Relaxed structures: Au2GaSb

In Au2GaSb, every Ga atom was replaced by Si, Zn or Ge. Each began in the structure of Au2GaSb, and the atoms and the lattice relaxed within its symmetry.

Au2GaSb (R3m), relaxed in rev-vdW-DF2 (VASP):
{"group": "R3m", "cell": {"a": 3.924, "c": 19.424}, "sites": [["Au", "3a", 0, 0, 0.0002], ["Au", "3a", 0, 0, 0.1487], ["Ga", "3a", 0, 0, 0.4051], ["Sb", "3a", 0, 0, 0.5763]]}

Au2GaSb (R3m), relaxed in r2SCAN (our DFT code):
{"group": "R3m", "cell": {"a": 3.947, "c": 19.019}, "sites": [["Au", "3a", 0, 0, 0.8514], ["Au", "3a", 0, 0, 0.9998], ["Ga", "3a", 0, 0, 0.5949], ["Sb", "3a", 0, 0, 0.4236]]}

Au2GaSb (R3m), relaxed in r2SCAN-L (VASP):
{"group": "R3m", "cell": {"a": 3.966, "c": 19.31}, "sites": [["Au", "3a", 0, 0, 0], ["Au", "3a", 0, 0, 0.8511], ["Ga", "3a", 0, 0, 0.595], ["Sb", "3a", 0, 0, 0.4235]]}

Au2GaSb (R3m), relaxed in HSE06 (our DFT code):
{"group": "R3m", "cell": {"a": 3.959, "c": 18.933}, "sites": [["Au", "3a", 0, 0, 0.149], ["Au", "3a", 0, 0, 0.9998], ["Ga", "3a", 0, 0, 0.4048], ["Sb", "3a", 0, 0, 0.5766]]}

Au2GaSb (R3m), relaxed in HISS+SOC (our DFT code):
{"group": "R3m", "cell": {"a": 3.945, "c": 18.731}, "sites": [["Au", "3a", 0, 0, 0], ["Au", "3a", 0, 0, 0.1487], ["Ga", "3a", 0, 0, 0.4048], ["Sb", "3a", 0, 0, 0.5768]]}

Au2SiSb (R3m), relaxed in rev-vdW-DF2 (VASP):
{"group": "R3m", "cell": {"a": 3.841, "c": 19.654}, "sites": [["Au", "3a", 0, 0, 0.0028], ["Au", "3a", 0, 0, 0.1459], ["Sb", "3a", 0, 0, 0.5753], ["Si", "3a", 0, 0, 0.4062]]}

Au2SiSb (R3m), relaxed in r2SCAN (our DFT code):
{"group": "R3m", "cell": {"a": 3.864, "c": 19.299}, "sites": [["Au", "3a", 0, 0, 0.854], ["Au", "3a", 0, 0, 0.9973], ["Sb", "3a", 0, 0, 0.4247], ["Si", "3a", 0, 0, 0.5937]]}

Au2SiSb (R3m), relaxed in r2SCAN-L (VASP):
{"group": "R3m", "cell": {"a": 3.886, "c": 19.506}, "sites": [["Au", "3a", 0, 0, 0.8536], ["Au", "3a", 0, 0, 0.9977], ["Sb", "3a", 0, 0, 0.4246], ["Si", "3a", 0, 0, 0.5938]]}

Au2SiSb (R3m), relaxed in HSE06 (our DFT code):
{"group": "R3m", "cell": {"a": 3.873, "c": 19.172}, "sites": [["Au", "3a", 0, 0, 0.8539], ["Au", "3a", 0, 0, 0.9975], ["Sb", "3a", 0, 0, 0.425], ["Si", "3a", 0, 0, 0.5933]]}

Au2SiSb (R3m), relaxed in HISS+SOC (our DFT code):
{"group": "R3m", "cell": {"a": 3.854, "c": 19.053}, "sites": [["Au", "3a", 0, 0, 0.0028], ["Au", "3a", 0, 0, 0.1456], ["Sb", "3a", 0, 0, 0.5752], ["Si", "3a", 0, 0, 0.4067]]}

Au2ZnSb (R3m), relaxed in rev-vdW-DF2 (VASP):
{"group": "R3m", "cell": {"a": 3.8, "c": 19.999}, "sites": [["Au", "3a", 0, 0, 0.0011], ["Au", "3a", 0, 0, 0.1471], ["Sb", "3a", 0, 0, 0.5754], ["Zn", "3a", 0, 0, 0.4067]]}

Au2ZnSb (R3m), relaxed in r2SCAN (our DFT code):
{"group": "R3m", "cell": {"a": 3.819, "c": 19.639}, "sites": [["Au", "3a", 0, 0, 0.0013], ["Au", "3a", 0, 0, 0.1467], ["Sb", "3a", 0, 0, 0.5754], ["Zn", "3a", 0, 0, 0.4068]]}

Au2ZnSb (R3m), relaxed in HSE06 (our DFT code):
{"group": "R3m", "cell": {"a": 3.811, "c": 19.862}, "sites": [["Au", "3a", 0, 0, 0.0011], ["Au", "3a", 0, 0, 0.1469], ["Sb", "3a", 0, 0, 0.5754], ["Zn", "3a", 0, 0, 0.4069]]}

Au2ZnSb (R3m), relaxed in HISS+SOC (our DFT code):
{"group": "R3m", "cell": {"a": 3.814, "c": 19.565}, "sites": [["Au", "3a", 0, 0, 0.0011], ["Au", "3a", 0, 0, 0.1468], ["Sb", "3a", 0, 0, 0.5755], ["Zn", "3a", 0, 0, 0.407]]}

Au2GeSb (R3m), unstable to distortion according to a learned potential, relaxed in rev-vdW-DF2 (VASP):
{"group": "R3m", "cell": {"a": 4.005, "c": 19.02}, "sites": [["Au", "3a", 0, 0, 0.1503], ["Au", "3a", 0, 0, 0.9981], ["Ge", "3a", 0, 0, 0.4057], ["Sb", "3a", 0, 0, 0.5761]]}

Au2GeSb (R3m), unstable to distortion according to a learned potential, relaxed in r2SCAN (our DFT code):
{"group": "R3m", "cell": {"a": 4.01, "c": 18.755}, "sites": [["Au", "3a", 0, 0, 0.1498], ["Au", "3a", 0, 0, 0.9983], ["Ge", "3a", 0, 0, 0.4063], ["Sb", "3a", 0, 0, 0.5758]]}

Au2GeSb (R3m), unstable to distortion according to a learned potential, relaxed in HSE06 (our DFT code):
{"group": "R3m", "cell": {"a": 4.022, "c": 18.677}, "sites": [["Au", "3a", 0, 0, 0.1499], ["Au", "3a", 0, 0, 0.9982], ["Ge", "3a", 0, 0, 0.4065], ["Sb", "3a", 0, 0, 0.5757]]}

Au2GeSb (R3m), unstable to distortion according to a learned potential, relaxed in HISS+SOC (our DFT code):
{"group": "R3m", "cell": {"a": 4.024, "c": 18.391}, "sites": [["Au", "3a", 0, 0, 0.15], ["Au", "3a", 0, 0, 0.9983], ["Ge", "3a", 0, 0, 0.4061], ["Sb", "3a", 0, 0, 0.5759]]}

Au2SiSb (R3m), held on the lattice of Au2GaSb, relaxed in PBEsol (our DFT code):
{"group": "R3m", "cell": {"a": 3.889, "c": 19.122}, "sites": [["Au", "3a", 0, 0, 0.0025], ["Au", "3a", 0, 0, 0.1462], ["Sb", "3a", 0, 0, 0.5755], ["Si", "3a", 0, 0, 0.4061]]}

Au2SiSb (R3m), held on the lattice of Au2GaSb, relaxed in rev-vdW-DF2 (VASP):
{"group": "R3m", "cell": {"a": 3.924, "c": 19.424}, "sites": [["Au", "3a", 0, 0, 0.8536], ["Au", "3a", 0, 0, 0.9977], ["Sb", "3a", 0, 0, 0.4245], ["Si", "3a", 0, 0, 0.5939]]}

Au2SiSb (R3m), held on the lattice of Au2GaSb, relaxed in r2SCAN (our DFT code):
{"group": "R3m", "cell": {"a": 3.947, "c": 19.02}, "sites": [["Au", "3a", 0, 0, 0.8537], ["Au", "3a", 0, 0, 0.9984], ["Sb", "3a", 0, 0, 0.4248], ["Si", "3a", 0, 0, 0.5928]]}

Au2SiSb (R3m), held on the lattice of Au2GaSb, relaxed in HSE06 (our DFT code):
{"group": "R3m", "cell": {"a": 3.958, "c": 18.939}, "sites": [["Au", "3a", 0, 0, 0.8537], ["Au", "3a", 0, 0, 0.9987], ["Sb", "3a", 0, 0, 0.4253], ["Si", "3a", 0, 0, 0.5921]]}

Au2SiSb (R3m), held on the lattice of Au2GaSb, relaxed in HISS+SOC (our DFT code):
{"group": "R3m", "cell": {"a": 3.944, "c": 18.746}, "sites": [["Au", "3a", 0, 0, 0.8539], ["Au", "3a", 0, 0, 0.9985], ["Sb", "3a", 0, 0, 0.4251], ["Si", "3a", 0, 0, 0.5922]]}
